Relaxed structures: MgCd2Zn3O6

Biaxial strain was applied to MgCd2Zn3O6 in the (010) plane. Positive strain is tensile. Indices refer to the conventional cell of the ordered crystal (C222). On the tetragonal axes of the simpler crystal in which Mg and Cd aren't told apart, (010) is of the type {110}. The atoms and the rest of the lattice relaxed, so that the only stress is the imposed one.

MgCd2Zn3O6 (C222), -1% biaxial strain in the (010) plane, relaxed in PBE (VASP):
{"group": "C222", "cell": {"a": 4.752, "b": 14.56, "c": 4.747}, "sites": [["Cd", "4g", 0, 0.3348, 0], ["Mg", "2a", 0, 0, 0], ["O", "4k", 0.25, 0.25, 0.707], ["O", "8l", 0.2321, 0.0754, 0.2618], ["Zn", "2c", 0, 0.5, 0.5], ["Zn", "4h", 0, 0.1612, 0.5]]}

MgCd2Zn3O6 (C222), -0.5% biaxial strain in the (010) plane, relaxed in PBE (VASP):
{"group": "C222", "cell": {"a": 4.776, "b": 14.453, "c": 4.771}, "sites": [["Cd", "4g", 0, 0.3348, 0], ["Mg", "2a", 0, 0, 0], ["O", "4k", 0.25, 0.25, 0.7073], ["O", "8l", 0.2322, 0.0753, 0.2617], ["Zn", "2c", 0, 0.5, 0.5], ["Zn", "4h", 0, 0.1611, 0.5]]}

MgCd2Zn3O6 (C222), +0.5% biaxial strain in the (010) plane, relaxed in PBE (VASP):
{"group": "C222", "cell": {"a": 4.824, "b": 14.232, "c": 4.819}, "sites": [["Cd", "4g", 0, 0.3349, 0], ["Mg", "2a", 0, 0, 0], ["O", "4k", 0.25, 0.25, 0.7077], ["O", "8l", 0.2324, 0.0751, 0.2615], ["Zn", "2c", 0, 0.5, 0.5], ["Zn", "4h", 0, 0.1609, 0.5]]}

MgCd2Zn3O6 (C222), +1% biaxial strain in the (010) plane, relaxed in PBE (VASP):
{"group": "C222", "cell": {"a": 4.848, "b": 14.118, "c": 4.843}, "sites": [["Cd", "4g", 0, 0.3349, 0], ["Mg", "2a", 0, 0, 0], ["O", "4k", 0.25, 0.25, 0.708], ["O", "8l", 0.2325, 0.075, 0.2614], ["Zn", "2c", 0, 0.5, 0.5], ["Zn", "4h", 0, 0.1609, 0.5]]}

MgCd2Zn3O6 (C222), +1% biaxial strain in the (010) plane, other dimensions held, relaxed in PBE (VASP):
{"group": "C222", "cell": {"a": 4.848, "b": 14.342, "c": 4.843}, "sites": [["Cd", "4g", 0, 0.335, 0], ["Mg", "2a", 0, 0, 0], ["O", "4k", 0.25, 0.25, 0.7085], ["O", "8l", 0.2324, 0.0753, 0.2616], ["Zn", "2c", 0, 0.5, 0.5], ["Zn", "4h", 0, 0.1612, 0.5]]}
